Trigonal CoCuSn2 from first principles

The starting structure is that of SnCu (P6_3/mmc), with 1/2 of the Cu replaced by Co in one ordered arrangement.

PBEsol: plane-wave DFT, gave the structure
PET-OMat-S: machine-learned potential, relaxed for itself
r2SCAN: meta-GGA DFT, at the PBEsol geometry

Computing times, on virtual CPUs of a shared Intel Xeon (Granite Rapids) server
Method | k-points | One run
PBEsol | 10×10×7 | 60 s on 1 CPU
r2SCAN | 10×10×7 | 88 s on 1 CPU
PET-OMat-S | n/a | under 1 s on 1 CPU
One run is the wall time to compute the 4-atom cell from scratch, at fixed geometry with those k-points, plus any analysis of its bands, orbitals and charges, which differs between methods.

The density of states is a broadened average over interpolated bands, and can be 20% or more from the value at the Fermi level itself. The properties listed below are for a state with no moment on Co. The Fermi velocity is from interpolated bands, which at times puts it 10 to 20% too low.

The crystal is trigonal (P-3m1). Its primitive cell in fractional coordinates:
a, b, c = 3.98, 3.98, 5.037 Å; α, β, γ = 90°, 90°, 120°
Co 0 0 0
Cu 0 0 0.5
Sn 0.3333 0.6667 0.2295
Sn 0.6667 0.3333 0.7705

Property | PBEsol | PET-OMat-S | r2SCAN
Formation energy (eV/atom) | −0.073 | −0.034 | n/a
Volume per atom (Å³) | 17.27 | 18.10 | n/a
Bulk modulus (GPa) | 115 | 96 | n/a
Density of states at E_F (states/eV per atom) | 0.64 | n/a | 0.59
Shear modulus (GPa) | 48 | 35 | n/a
Debye temperature from elasticity (K) | 303 | 263 | n/a
Highest phonon at Γ (cm⁻¹) | 250 | 229 | n/a
Mean Fermi velocity (10⁵ m/s) | 5.4 | n/a | 5.9

It has no band gap in PBEsol.

At 0 K, PBEsol finds no imaginary vibration at the zone centre.